Relaxed structures: SnC2N2Se2

In SnC2N2Se2, every Sn atom was replaced by Ge or Pb. Each began in the structure of SnC2N2Se2, and the atoms and the lattice relaxed within its symmetry.

GeC2N2Se2 (P-1), relaxed in rev-vdW-DF2 (VASP):
{"group": "P-1", "cell": {"a": 5.065, "b": 5.663, "c": 10.355, "alpha": 101.78, "beta": 95.66, "gamma": 94.09}, "sites": [["C", "2i", 0.1858, 0.4201, 0.8677], ["C", "2i", 0.199, 0.744, 0.507], ["Ge", "2i", 0.1324, 0.1984, 0.2459], ["N", "2i", 0.0813, 0.7695, 0.6012], ["N", "2i", 0.1313, 0.6044, 0.8399], ["Se", "2i", 0.2787, 0.1421, 0.9067], ["Se", "2i", 0.3836, 0.711, 0.3676]]}
